Relaxed structures: ReMn5Pt2

One point defect at a time was put into ReMn5Pt2: Mn vacancy (next to 6 Mn, 4 Pt and 2 Re); Pt vacancy (next to 12 Mn). The perfect cell has 32 atoms. Its lattice was held, and the atoms relaxed.

A neutral Pt vacancy (next to 12 Mn) in ReMn5Pt2 (P4/mmm), 32-atom cell, spin-polarized, relaxed in PBE:
{"group": "I4/mmm", "cell": {"a": 7.55, "c": 14.715}, "sites": [["Mn", "8h", 0.2483, 0.2483, 0], ["Mn", "16n", 0, 0.2473, 0.373], ["Mn", "16n", 0, 0.2506, 0.1239], ["Pt", "2b", 0, 0, 0.5], ["Pt", "4c", 0, 0.5, 0], ["Pt", "4d", 0, 0.5, 0.25], ["Pt", "4e", 0, 0, 0.246], ["Re", "8f", 0.25, 0.25, 0.25]]}
